Relaxed structures: KMgF3

In KMgF3, a fraction x of the K atoms was replaced by Rb. Every composition used one cell of 10 atoms with 2 of these sites, and the atoms and the lattice relaxed.

KMgF3 (Pm-3m), relaxed in PBE+D4 (CP2K):
{"group": "Pm-3m", "cell": {"a": 4.064}, "sites": [["F", "3d", 0, 0, 0.5], ["K", "1b", 0.5, 0.5, 0.5], ["Mg", "1a", 0, 0, 0]]}

RbKMg2F6 (Fm-3m), relaxed in PBEsol (VASP):
{"group": "Fm-3m", "cell": {"a": 8.043}, "sites": [["F", "24d", 0, 0.25, 0.25], ["K", "4b", 0, 0, 0.5], ["Mg", "8c", 0.25, 0.25, 0.25], ["Rb", "4a", 0, 0, 0]]}

RbKMg2F6 (Fm-3m), relaxed in PBE+D4 (CP2K):
{"group": "Fm-3m", "cell": {"a": 8.21}, "sites": [["F", "24d", 0, 0.25, 0.25], ["K", "4b", 0, 0, 0.5], ["Mg", "8c", 0.25, 0.25, 0.25], ["Rb", "4a", 0, 0, 0]]}

RbMgF3 (Pm-3m), relaxed in PBEsol (VASP):
{"group": "Pm-3m", "cell": {"a": 4.055}, "sites": [["F", "3d", 0, 0, 0.5], ["Mg", "1a", 0, 0, 0], ["Rb", "1b", 0.5, 0.5, 0.5]]}

RbMgF3 (Pm-3m), relaxed in PBE+D4 (CP2K):
{"group": "Pm-3m", "cell": {"a": 4.142}, "sites": [["F", "3d", 0, 0, 0.5], ["Mg", "1a", 0, 0, 0], ["Rb", "1b", 0.5, 0.5, 0.5]]}
